Mg2Zr2Zn (I4/mmm)

The starting structure is a calculated one from the Alexandria database (agm005926823).

Method
The geometry is from r2SCAN (our DFT code, 500 eV cutoff) under symmetry constraints. Values from PBEsol (our DFT code) follow a separate relaxation.

Computing times, on virtual CPUs of a shared AMD EPYC server
Method | k-points | One run
r2SCAN (our DFT code) | 12×12×12 | 68 s on 1 CPU
PBEsol (our DFT code) | 12×12×12 | 47 s on 1 CPU
r2SCAN+rVV10 (VASP) | 12×12×12 | not given
HSE06 (our DFT code) | 10×10×10 | 41 s on 8 CPUs
One run is the wall time to compute the 5-atom cell from scratch, at fixed geometry with those k-points, plus any analysis of its bands, orbitals and charges, which differs between methods.

The plasma energy is the unscreened one, from the bands' slopes on the Fermi surface, which was sampled on a fine grid of its own, and not on the k-mesh. It is not the plasmon's energy, which is shifted by transitions between bands. Among metals that have been measured, Drude fits to optical data mostly come within 10% of such values for simple and noble metals. They are up to about 40% lower for transition metals and their compounds, and lower still for strongly correlated ones. The mean over directions is a root mean square, and can be far from the value in any one direction: here the values in the basal plane and along c differ by a factor of up to 2.0. The resistivity is only the part that phonons cause in a perfect, ordered crystal, by the Boltzmann equation with harmonic phonons and no thermal expansion. In tests, half of 74 compounds measured 1.1 to 2 times r2SCAN's value, or 1.2 to 2.1 times PBEsol's, in part from their defects. A quarter measured more, carbides often several times as much, and a few about a third less than was computed. The mean over directions is the inverse of the mean conductivity, and is near a polycrystal's value.

Structure
data_Mg2Zr2Zn
_symmetry_space_group_name_H-M 'I4/mmm'
_symmetry_Int_Tables_number 139
_cell_length_a 3.167
_cell_length_b 3.167
_cell_length_c 20.515
_cell_angle_alpha 90
_cell_angle_beta 90
_cell_angle_gamma 90
loop_
_atom_site_label
_atom_site_fract_x
_atom_site_fract_y
_atom_site_fract_z
Mg1 0 0 0.1977
Zn1 0 0 0
Zr1 0 0 0.4109

Properties
Method | Formation energy (eV/atom) | Volume per atom (Å³) | Resistivity from phonons at 300 K (mean over directions), in μΩ cm | Drude plasma energy (mean over directions), in eV
r2SCAN | −0.114 | 20.58 | 44.6 | 3.71
PBEsol | −0.104 | 20.07 | 38.1 | 3.73

It has no band gap in r2SCAN, and the states at the Fermi level are mainly Zr d. It has none in HSE06 either.

Stability
At 0 K, r2SCAN finds no imaginary vibration in a supercell of 320 atoms.